Orthorhombic Pd2AuAg from first principles

Pd2AuAg was built from Ni2AuAg (Pmm2; itself made from PtAu by substitution) by replacing Ni by Pd.

How was it computed?
The geometry is from PBEsol (VASP, 500 eV cutoff) under symmetry constraints. Values from the machine-learned potential SevenNet-0 follow a separate relaxation.

Computing times, on virtual CPUs of a shared server
Method | k-points | One run
PBEsol (VASP) | 14×9×8 | 2.4 min on 2 CPUs
SevenNet-0 | n/a | under 1 s on 1 CPU
One run is the wall time to compute the 4-atom cell from scratch, at fixed geometry with those k-points, plus any analysis of its bands, orbitals and charges, which differs between methods.

The density of states is a broadened average over interpolated bands, and can be 20% or more from the value at the Fermi level itself. The Fermi velocity is from interpolated bands, which at times puts it 10 to 20% too low.

Where are the atoms?
The crystal is orthorhombic (Pmm2). Its primitive cell in extended XYZ format, in Å:
4
Lattice="2.7868 0 0 0 0 -4.6375 0 4.8369 0" pbc="T T T"
Pd 0 1.617 0
Pd 1.393 4.029 0
Ag 0 0 -2.319
Au 1.393 2.415 -2.319

What does the calculation predict?
Property | PBEsol | SevenNet-0
Formation energy (eV/atom) | −0.052 | −0.048
Volume per atom (Å³) | 15.63 | 16.75
Bulk modulus (GPa) | n/a | 126
Density of states at E_F (states/eV per atom) | 0.55 | n/a
Mean Fermi velocity (10⁵ m/s) | 5.2 | n/a

It has no band gap in PBEsol, and the states at the Fermi level are mainly Pd d. The force field EAM disagrees on the bulk modulus, giving 163 GPa.

What has been measured?
A sample of this composition has been made, with a cell that fits Fm-3m (Iyengar et al., 1978).

What is known of its stability?
At 0 K, SevenNet-0 finds no imaginary vibration in a supercell of 64 atoms.